Relaxed structures: In5GaP6

In In5GaP6, one P atom in 12 (next to 1 Ga and 3 In) was replaced by C, O or As. All runs used one cell of 24 atoms, in which the atoms and the lattice relaxed.

In5GaP6 (P2), relaxed in r2SCAN:
{"group": "P2", "cell": {"a": 5.831, "b": 5.834, "c": 9.208, "beta": 108.46}, "sites": [["Ga", "1a", 0, 0, 0], ["In", "1c", 0.5, 0.5, 0], ["In", "2e", 0.1634, 0.5, 0.3268], ["In", "2e", 0.3346, 0, 0.6693], ["P", "1b", 0, 0.2545, 0.5], ["P", "1d", 0.5, 0.7455, 0.5], ["P", "2e", 0.1598, 0.7633, 0.8429], ["P", "2e", 0.3169, 0.2367, 0.1571]]}

In5GaP6 (P2), relaxed in PBEsol:
{"group": "P2", "cell": {"a": 5.806, "b": 5.809, "c": 9.163, "beta": 108.46}, "sites": [["Ga", "1a", 0, 0, 0], ["In", "1c", 0.5, 0.5, 0], ["In", "2e", 0.1634, 0.5, 0.3267], ["In", "2e", 0.3345, 0, 0.6691], ["P", "1b", 0, 0.2546, 0.5], ["P", "1d", 0.5, 0.7454, 0.5], ["P", "2e", 0.16, 0.7632, 0.8427], ["P", "2e", 0.3173, 0.2368, 0.1573]]}

In5GaP6 (P2), relaxed in r2SCAN+rVV10:
{"group": "P2", "cell": {"a": 5.811, "b": 5.814, "c": 9.176, "beta": 108.46}, "sites": [["Ga", "1a", 0, 0, 0], ["In", "1c", 0.5, 0.5, 0], ["In", "2e", 0.1633, 0.5, 0.3266], ["In", "2e", 0.3346, 0, 0.6691], ["P", "1b", 0, 0.2547, 0.5], ["P", "1d", 0.5, 0.7453, 0.5], ["P", "2e", 0.1598, 0.7635, 0.8429], ["P", "2e", 0.3169, 0.2365, 0.1571]]}

In5GaP6 (started in P2), relaxed in HSE06:
{"group": "C222", "cell": {"a": 5.828, "b": 17.482, "c": 5.828}, "sites": [["Ga", "2d", 0, 0, 0.5], ["In", "2b", 0, 0.5, 0], ["In", "4g", 0, 0.1636, 0], ["In", "4h", 0, 0.3346, 0.5], ["P", "4k", 0.25, 0.25, 0.7542], ["P", "8l", 0.2389, 0.0788, 0.2626]]}

C substituting for P (next to 1 Ga and 3 In) in In5GaP6 (P2), 1 in 12, relaxed in r2SCAN:
24
Lattice="5.7526 -0.0161 -5.7274 -5.7741 0.0024 -5.7487 -2.8955 8.6569 0.0049" pbc="T T T"
Ga -0.039 -0.008 -11.456
P -1.39 1.399 -10.12
P -1.521 7.329 -10.08
In -2.89 5.773 -8.632
In -5.761 8.636 -8.612
In 2.696 0.154 -8.434
In 0.126 2.626 -8.424
P -1.416 4.277 -7.213
C 1.352 1.34 -7.093
P -4.401 1.362 -7.108
P -4.22 7.297 -7.086
P 1.447 7.337 -7.102
Ga 0.174 0.182 -5.924
In 2.692 2.657 -5.887
In -2.881 2.86 -5.711
In -5.779 5.792 -5.708
In -0.016 5.784 -5.726
P -1.384 1.307 -4.384
P -1.529 7.349 -4.428
P 1.439 4.267 -4.315
P -4.363 4.284 -4.227
In -0.052 2.833 -2.869
In -2.913 5.874 -2.899
P -1.513 4.331 -1.435

C substituting for P (next to 1 Ga and 3 In) in In5GaP6 (P2), 1 in 12, relaxed in PBEsol:
24
Lattice="5.7257 -0.0155 -5.6996 -5.7468 0.0027 -5.7206 -2.8818 8.614 0.0042" pbc="T T T"
Ga -0.04 -0.007 -11.4
P -1.385 1.4 -10.07
P -1.51 7.295 -10.029
In -2.877 5.746 -8.591
In -5.731 8.592 -8.571
In 2.683 0.155 -8.392
In 0.127 2.612 -8.382
P -1.407 4.255 -7.181
C 1.35 1.337 -7.062
P -4.379 1.357 -7.075
P 1.438 7.301 -7.071
P -4.198 7.261 -7.048
Ga 0.176 0.185 -5.898
In 2.679 2.645 -5.86
In -2.865 2.847 -5.682
In -5.752 5.761 -5.681
In -0.016 5.754 -5.697
P -1.379 1.292 -4.363
P -1.523 7.315 -4.407
P 1.434 4.244 -4.295
P -4.345 4.26 -4.204
In -0.055 2.818 -2.856
In -2.9 5.846 -2.887
P -1.508 4.309 -1.427

C substituting for P (next to 1 Ga and 3 In) in In5GaP6 (P2), 1 in 12, relaxed in r2SCAN+rVV10:
24
Lattice="5.7327 -0.0161 -5.7065 -5.7546 0.0027 -5.7283 -2.8859 8.6271 0.0045" pbc="T T T"
Ga -0.04 -0.007 -11.415
P -1.386 1.398 -10.084
P -1.516 7.306 -10.044
In -2.881 5.754 -8.602
In -5.741 8.606 -8.581
In 2.686 0.154 -8.404
In 0.125 2.615 -8.393
P -1.41 4.262 -7.19
C 1.348 1.334 -7.067
P -4.386 1.358 -7.083
P -4.204 7.271 -7.058
P 1.441 7.313 -7.077
Ga 0.173 0.181 -5.903
In 2.682 2.648 -5.866
In -2.871 2.851 -5.69
In -5.76 5.77 -5.687
In -0.016 5.763 -5.705
P -1.38 1.298 -4.37
P -1.524 7.326 -4.413
P 1.435 4.251 -4.3
P -4.349 4.269 -4.21
In -0.054 2.822 -2.858
In -2.904 5.857 -2.89
P -1.509 4.317 -1.43

O substituting for P (next to 1 Ga and 3 In) in In5GaP6 (P2), 1 in 12, relaxed in r2SCAN:
24
Lattice="5.8 0.0027 -5.791 -5.7824 -0.006 -5.7734 -2.8892 8.5945 0.0069" pbc="T T T"
Ga 0.018 -0.003 -11.558
P -1.363 1.338 -10.188
P -1.474 7.302 -10.139
In -2.834 5.716 -8.713
In -5.76 8.559 -8.652
In 2.798 0.195 -8.562
In 0.122 2.638 -8.546
P -1.377 4.23 -7.254
P -4.189 7.222 -7.151
P 1.482 7.314 -7.161
P -4.4 1.346 -7.147
O 1.285 1.314 -7.071
Ga 0.112 0.143 -5.912
In 2.805 2.691 -5.918
In -2.884 2.844 -5.768
In 0.023 5.752 -5.789
In -5.764 5.756 -5.719
P -1.497 7.299 -4.476
P -1.354 1.348 -4.431
P 1.473 4.234 -4.374
P -4.341 4.24 -4.238
In -0.015 2.835 -2.888
In -2.915 5.86 -2.924
P -1.495 4.322 -1.46

O substituting for P (next to 1 Ga and 3 In) in In5GaP6 (P2), 1 in 12, relaxed in PBEsol:
24
Lattice="5.7743 0.0045 -5.7669 -5.7588 -0.0059 -5.7514 -2.8756 8.5526 0.005" pbc="T T T"
Ga 0.016 -0.002 -11.513
P -1.362 1.334 -10.147
P -1.467 7.268 -10.097
In -2.823 5.687 -8.681
In -5.735 8.516 -8.618
In 2.783 0.196 -8.526
In 0.119 2.628 -8.516
P -1.372 4.211 -7.226
P -4.382 1.341 -7.121
O 1.299 1.313 -7.057
P -4.172 7.183 -7.123
P 1.471 7.28 -7.134
Ga 0.113 0.144 -5.891
In 2.797 2.683 -5.894
In 0.022 5.723 -5.765
In -2.872 2.832 -5.745
In -5.74 5.728 -5.696
P -1.492 7.264 -4.458
P -1.353 1.338 -4.409
P 1.466 4.213 -4.356
P -4.324 4.219 -4.222
In -0.019 2.822 -2.876
In -2.905 5.834 -2.915
P -1.49 4.306 -1.454

O substituting for P (next to 1 Ga and 3 In) in In5GaP6 (P2), 1 in 12, relaxed in r2SCAN+rVV10:
24
Lattice="5.7797 0.0043 -5.7697 -5.7628 -0.006 -5.7527 -2.878 8.5588 0.0056" pbc="T T T"
Ga 0.017 -0.002 -11.516
P -1.359 1.336 -10.153
P -1.465 7.278 -10.1
In -2.821 5.69 -8.686
In -5.739 8.524 -8.621
In 2.782 0.206 -8.523
In 0.124 2.623 -8.515
P -1.37 4.211 -7.23
P -4.386 1.341 -7.121
P -4.172 7.189 -7.127
P 1.474 7.289 -7.136
O 1.285 1.308 -7.048
Ga 0.11 0.141 -5.89
In 2.797 2.678 -5.903
In 0.024 5.727 -5.77
In -2.874 2.834 -5.747
In -5.744 5.733 -5.696
P -1.491 7.271 -4.463
P -1.351 1.339 -4.414
P 1.471 4.214 -4.362
P -4.327 4.221 -4.22
In -0.016 2.825 -2.878
In -2.906 5.841 -2.916
P -1.491 4.309 -1.455

O substituting for P (next to 1 Ga and 3 In) in In5GaP6 (P2), 1 in 12, relaxed in HSE06:
24
Lattice="5.791 0.0022 -5.7814 -5.7762 -0.007 -5.7665 -2.885 8.6063 0.0073" pbc="T T T"
Ga 0.014 -0.002 -11.541
P -1.367 1.345 -10.169
P -1.474 7.301 -10.123
In -2.837 5.722 -8.696
In 2.797 0.178 -8.556
In -5.754 8.571 -8.64
In 0.12 2.647 -8.535
P -1.379 4.238 -7.242
O 1.286 1.314 -7.07
P -4.391 1.351 -7.141
P -4.189 7.232 -7.142
P 1.477 7.315 -7.15
Ga 0.116 0.147 -5.91
In 2.804 2.7 -5.907
In -2.88 2.848 -5.758
In 0.018 5.759 -5.777
In -5.758 5.762 -5.715
P -1.496 7.305 -4.463
P -1.358 1.354 -4.417
P 1.469 4.243 -4.367
P -4.336 4.248 -4.237
In -0.015 2.84 -2.884
In -2.911 5.861 -2.919
P -1.491 4.326 -1.459

As substituting for P (next to 1 Ga and 3 In) in In5GaP6 (P2), 1 in 12, relaxed in r2SCAN:
24
Lattice="5.8503 0.0034 -5.8526 -5.8469 0.0001 -5.8491 -2.9218 8.7575 -0.0018" pbc="T T T"
P -1.39 1.376 -10.318
P -1.527 7.373 -10.328
In -0.021 2.902 -8.81
In -2.926 5.913 -8.769
P -1.47 4.393 -7.34
P -4.452 1.376 -7.234
As 1.397 1.381 -7.235
P -4.328 7.387 -7.236
P 1.544 7.371 -7.237
In -2.923 2.897 -5.854
In -5.846 5.863 -5.865
In 0.003 5.863 -5.853
In 2.956 2.934 -5.823
Ga -2.952 8.725 -5.817
P -1.394 1.379 -4.464
P -1.528 7.369 -4.454
P -4.381 4.391 -4.376
P 1.464 4.393 -4.351
In -5.818 8.726 -2.954
In 2.922 0.008 -2.929
In 0.008 2.858 -2.928
In -2.915 5.88 -2.918
P -1.447 4.373 -1.493
Ga -2.919 8.755 -0.004

As substituting for P (next to 1 Ga and 3 In) in In5GaP6 (P2), 1 in 12, relaxed in PBEsol:
24
Lattice="5.8257 0.0033 -5.8286 -5.8222 0.0002 -5.825 -2.9097 8.7149 -0.0017" pbc="T T T"
P -1.385 1.37 -10.275
P -1.519 7.336 -10.285
In -0.022 2.889 -8.775
In -2.914 5.886 -8.732
P -1.464 4.372 -7.311
P -4.431 1.37 -7.205
As 1.392 1.375 -7.205
P 1.536 7.334 -7.208
P -4.313 7.351 -7.208
In -2.91 2.885 -5.831
In 2.945 2.922 -5.798
In -5.822 5.833 -5.842
In 0.003 5.833 -5.829
Ga -2.941 8.681 -5.791
P -1.39 1.375 -4.445
P -4.363 4.371 -4.359
P -1.52 7.331 -4.434
P 1.458 4.373 -4.333
In 2.909 0.009 -2.917
In 0.009 2.844 -2.917
In -2.903 5.851 -2.905
In -5.792 8.682 -2.943
P -1.44 4.351 -1.487
Ga -2.907 8.713 -0.004

As substituting for P (next to 1 Ga and 3 In) in In5GaP6 (P2), 1 in 12, relaxed in r2SCAN+rVV10:
24
Lattice="5.8298 0.0034 -5.8323 -5.8263 0.0001 -5.8288 -2.9115 8.7258 -0.0018" pbc="T T T"
P -1.385 1.37 -10.283
P -1.521 7.347 -10.293
In -0.021 2.89 -8.779
In -2.916 5.894 -8.738
P -1.464 4.377 -7.316
P -4.436 1.37 -7.208
As 1.392 1.376 -7.209
P 1.538 7.345 -7.211
P -4.313 7.362 -7.21
In -2.912 2.887 -5.834
In 2.946 2.925 -5.803
In -5.826 5.84 -5.845
In 0.003 5.841 -5.833
Ga -2.941 8.693 -5.797
P -1.389 1.374 -4.449
P -4.366 4.375 -4.36
P -1.522 7.343 -4.439
P 1.459 4.378 -4.335
In 2.911 0.008 -2.919
In 0.009 2.846 -2.918
In -2.905 5.86 -2.908
In -5.797 8.694 -2.943
P -1.441 4.357 -1.489
Ga -2.909 8.724 -0.004

As substituting for P (next to 1 Ga and 3 In) in In5GaP6 (P2), 1 in 12, relaxed in HSE06:
24
Lattice="5.8468 0.0036 -5.8471 -5.8436 -0.0002 -5.8438 -2.9198 8.7648 -0.0017" pbc="T T T"
P -1.393 1.382 -10.304
P -1.522 7.375 -10.314
In -0.022 2.908 -8.802
In -2.925 5.915 -8.761
P -1.469 4.396 -7.331
P -4.446 1.381 -7.232
As 1.399 1.386 -7.232
P -4.329 7.389 -7.234
P 1.54 7.373 -7.235
In -5.843 5.867 -5.86
In -2.921 2.9 -5.849
In 2.955 2.937 -5.818
In 0.003 5.868 -5.848
Ga -2.95 8.732 -5.811
P -1.396 1.385 -4.456
P -4.379 4.395 -4.374
P -1.523 7.371 -4.445
P 1.463 4.397 -4.349
In -5.813 8.732 -2.952
In 2.92 0.008 -2.926
In 0.009 2.864 -2.926
In -2.913 5.881 -2.915
P -1.446 4.377 -1.489
Ga -2.917 8.763 -0.004
